Relaxed structures: Mg2Ni3B

In Mg2Ni3B, one Ni atom in 12 was replaced by Al, Pt or Au. All runs used one cell of 24 atoms, in which the atoms and the lattice relaxed.

Mg2Ni3B (R-3m), relaxed in HSE06:
{"group": "R-3m", "cell": {"a": 4.873, "c": 10.073}, "sites": [["B", "3a", 0, 0, 0], ["Mg", "6c", 0, 0, 0.373], ["Ni", "9d", 0, 0.5, 0.5]]}

Al substituting for Ni in Mg2Ni3B (R-3m), 1 in 12, relaxed in r2SCAN:
{"group": "C2/m", "cell": {"a": 8.923, "b": 9.734, "c": 6.539, "beta": 96.99}, "sites": [["Al", "2b", 0, 0.5, 0], ["B", "4h", 0, 0.2498, 0.5], ["B", "4i", 0.2316, 0, 0.0012], ["Mg", "4i", 0.12, 0, 0.3742], ["Mg", "4i", 0.1266, 0.5, 0.3904], ["Mg", "8j", 0.1279, 0.2418, 0.1286], ["Ni", "2a", 0, 0, 0], ["Ni", "4f", 0.25, 0.25, 0.5], ["Ni", "8j", 0.1196, 0.374, 0.7535], ["Ni", "8j", 0.1272, 0.1249, 0.7502]]}

Al substituting for Ni in Mg2Ni3B (R-3m), 1 in 12, relaxed in PBEsol:
{"group": "C2/m", "cell": {"a": 8.906, "b": 9.715, "c": 6.524, "beta": 97.08}, "sites": [["Al", "2b", 0, 0.5, 0], ["B", "4h", 0, 0.2495, 0.5], ["B", "4i", 0.2318, 0, 0.0021], ["Mg", "4i", 0.12, 0, 0.3745], ["Mg", "4i", 0.1267, 0.5, 0.3905], ["Mg", "8j", 0.1279, 0.2416, 0.1285], ["Ni", "2a", 0, 0, 0], ["Ni", "4f", 0.25, 0.25, 0.5], ["Ni", "8j", 0.1198, 0.3741, 0.7535], ["Ni", "8j", 0.1272, 0.125, 0.7502]]}

Al substituting for Ni in Mg2Ni3B (R-3m), 1 in 12, relaxed in HSE06:
{"group": "C2/m", "cell": {"a": 8.884, "b": 9.794, "c": 6.543, "beta": 97.87}, "sites": [["Al", "2b", 0, 0.5, 0], ["B", "4h", 0, 0.2504, 0.5], ["B", "4i", 0.2323, 0, 0.0001], ["Mg", "4i", 0.1176, 0, 0.374], ["Mg", "4i", 0.1268, 0.5, 0.3925], ["Mg", "8j", 0.129, 0.2405, 0.1301], ["Ni", "2a", 0, 0, 0], ["Ni", "4f", 0.25, 0.25, 0.5], ["Ni", "8j", 0.1175, 0.3743, 0.7558], ["Ni", "8j", 0.1276, 0.1252, 0.7513]]}

Pt substituting for Ni in Mg2Ni3B (R-3m), 1 in 12, relaxed in r2SCAN:
{"group": "C2/m", "cell": {"a": 8.874, "b": 9.693, "c": 6.643, "beta": 98.45}, "sites": [["B", "4h", 0, 0.2505, 0.5], ["B", "4i", 0.2411, 0, 0.9997], ["Mg", "4i", 0.1222, 0, 0.3737], ["Mg", "4i", 0.1255, 0.5, 0.3781], ["Mg", "8j", 0.1273, 0.2477, 0.1266], ["Ni", "2a", 0, 0, 0], ["Ni", "4f", 0.25, 0.25, 0.5], ["Ni", "8j", 0.1244, 0.125, 0.748], ["Ni", "8j", 0.1262, 0.3737, 0.7378], ["Pt", "2b", 0, 0.5, 0]]}

Pt substituting for Ni in Mg2Ni3B (R-3m), 1 in 12, relaxed in PBEsol:
{"group": "C2/m", "cell": {"a": 8.846, "b": 9.677, "c": 6.629, "beta": 98.44}, "sites": [["B", "4h", 0, 0.2497, 0.5], ["B", "4i", 0.2418, 0, 0.0007], ["Mg", "4i", 0.1223, 0, 0.3737], ["Mg", "4i", 0.1256, 0.5, 0.3785], ["Mg", "8j", 0.1271, 0.2476, 0.1267], ["Ni", "2a", 0, 0, 0], ["Ni", "4f", 0.25, 0.25, 0.5], ["Ni", "8j", 0.1246, 0.125, 0.7483], ["Ni", "8j", 0.126, 0.3736, 0.7383], ["Pt", "2b", 0, 0.5, 0]]}

Pt substituting for Ni in Mg2Ni3B (R-3m), 1 in 12, relaxed in HSE06:
{"group": "C2/m", "cell": {"a": 8.8, "b": 9.769, "c": 6.667, "beta": 99.5}, "sites": [["B", "4h", 0, 0.2511, 0.5], ["B", "4i", 0.2416, 0, 0.9986], ["Mg", "4i", 0.1218, 0, 0.3714], ["Mg", "4i", 0.1257, 0.5, 0.3776], ["Mg", "8j", 0.1281, 0.248, 0.1275], ["Ni", "2a", 0, 0, 0], ["Ni", "4f", 0.25, 0.25, 0.5], ["Ni", "8j", 0.1239, 0.1251, 0.7464], ["Ni", "8j", 0.1253, 0.3741, 0.7366], ["Pt", "2b", 0, 0.5, 0]]}

Au substituting for Ni in Mg2Ni3B (R-3m), 1 in 12, relaxed in r2SCAN:
{"group": "C2/m", "cell": {"a": 8.977, "b": 9.713, "c": 6.614, "beta": 98.49}, "sites": [["Au", "2b", 0, 0.5, 0], ["B", "4h", 0, 0.2497, 0.5], ["B", "4i", 0.2327, 0, 0.0039], ["Mg", "4i", 0.1208, 0, 0.3754], ["Mg", "4i", 0.1254, 0.5, 0.3825], ["Mg", "8j", 0.1281, 0.2446, 0.1266], ["Ni", "2a", 0, 0, 0], ["Ni", "4f", 0.25, 0.25, 0.5], ["Ni", "8j", 0.1256, 0.1248, 0.7493], ["Ni", "8j", 0.1265, 0.3732, 0.7377]]}

Au substituting for Ni in Mg2Ni3B (R-3m), 1 in 12, relaxed in PBEsol:
{"group": "C2/m", "cell": {"a": 8.94, "b": 9.697, "c": 6.602, "beta": 98.48}, "sites": [["Au", "2b", 0, 0.5, 0], ["B", "4h", 0, 0.2489, 0.5], ["B", "4i", 0.2342, 0, 0.0053], ["Mg", "4i", 0.1209, 0, 0.3753], ["Mg", "4i", 0.1255, 0.5, 0.3826], ["Mg", "8j", 0.1278, 0.2447, 0.1268], ["Ni", "2a", 0, 0, 0], ["Ni", "4f", 0.25, 0.25, 0.5], ["Ni", "8j", 0.1257, 0.1248, 0.7494], ["Ni", "8j", 0.1264, 0.3732, 0.7383]]}

Au substituting for Ni in Mg2Ni3B (R-3m), 1 in 12, relaxed in HSE06:
{"group": "C2/m", "cell": {"a": 8.907, "b": 9.79, "c": 6.635, "beta": 99.49}, "sites": [["Au", "2b", 0, 0.5, 0], ["B", "4h", 0, 0.2501, 0.5], ["B", "4i", 0.2336, 0, 0.0018], ["Mg", "4i", 0.1196, 0, 0.3736], ["Mg", "4i", 0.1257, 0.5, 0.3829], ["Mg", "8j", 0.1291, 0.2441, 0.1275], ["Ni", "2a", 0, 0, 0], ["Ni", "4f", 0.25, 0.25, 0.5], ["Ni", "8j", 0.125, 0.3737, 0.7367], ["Ni", "8j", 0.1256, 0.1249, 0.7484]]}
